LiLuC (F-43m)

LiLuC was built from LiScC (F-43m) by replacing Sc by Lu.

r2SCAN: meta-GGA DFT (VASP), gave the structure
HSE06: hybrid DFT (VASP), at the r2SCAN geometry
PBEsol: plane-wave DFT (GPAW), relaxed for itself

Computing times, on virtual CPUs of a shared Intel Xeon server
Method | k-points | One run
r2SCAN (VASP) | 10×10×10 | not given
PBEsol (GPAW) | 10×10×10 | 34 s on 1 CPU
SCAN (GPAW) | 10×10×10 | 85 s on 2 CPUs
TASK (GPAW) | 10×10×10 | 40 s on 2 CPUs
DD-RSH-CAM (VASP) | 6×6×6 | not given
HSE06 (VASP) | 4×4×4 | not given
One run is the wall time to compute the 3-atom cell from scratch, at fixed geometry with those k-points, plus any analysis of its bands, orbitals and charges, which differs between methods. One run of DD-RSH-CAM (VASP) leaves out the run for its permittivity. Semilocal runs correct the energies, forces and stresses of HSE06 (VASP) for a coarse k-mesh, and a single run's time leaves them out.

The formation energy's elemental references include diamond-cubic C. For the thermal conductivity, force constants were fitted to randomly displaced supercells, with k-meshes of their own, for the phonons' Boltzmann equation with three-phonon, four-phonon and isotope scattering. The crystal is perfect, ordered and at its 0 K volume, and conduction and scattering by electrons are left out. With r2SCAN or PBEsol, half of about 90 measured crystals came within a fifth and nine in ten within a factor of 2, not counting the softest and most anharmonic, for which no value is given. Where no program gave Born charges under r2SCAN, PBEsol's were used, which in eleven tests changed a value by up to 4%. A learned potential lacks long-range dipole forces, and is typically 10 to 25% from DFT. The HSE06 k-mesh is coarse, which can put its gap about 0.05 eV off.

Property | r2SCAN | HSE06 | PBEsol
Band gap (eV) | 1.07 | 1.50 | 0.73
Formation energy (eV/atom) | −0.357 | n/a | −0.203
Volume per atom (Å³) | 14.06 | n/a | 13.74
Mean lattice thermal conductivity at 300 K (W/(m K)) | 31.8 | n/a | 28.7
Bulk modulus (GPa) | n/a | n/a | 102

In r2SCAN the gap is direct; the valence edge is mainly C p; the conduction edge is mainly Lu d. The machine-learned potential PET-OMAD-S+D3(BJ) disagrees on the bulk modulus, giving 168 GPa.

At 0 K, PBEsol finds no imaginary vibration at the zone centre.

The crystal is cubic (F-43m). Its primitive cell in POSCAR format:
LiLuC
1.0
0 2.7631 2.7631
2.7631 0 2.7631
2.7631 2.7631 0
Li C Lu
1 1 1
Direct
0 0 0
0.75 0.75 0.75
0.5 0.5 0.5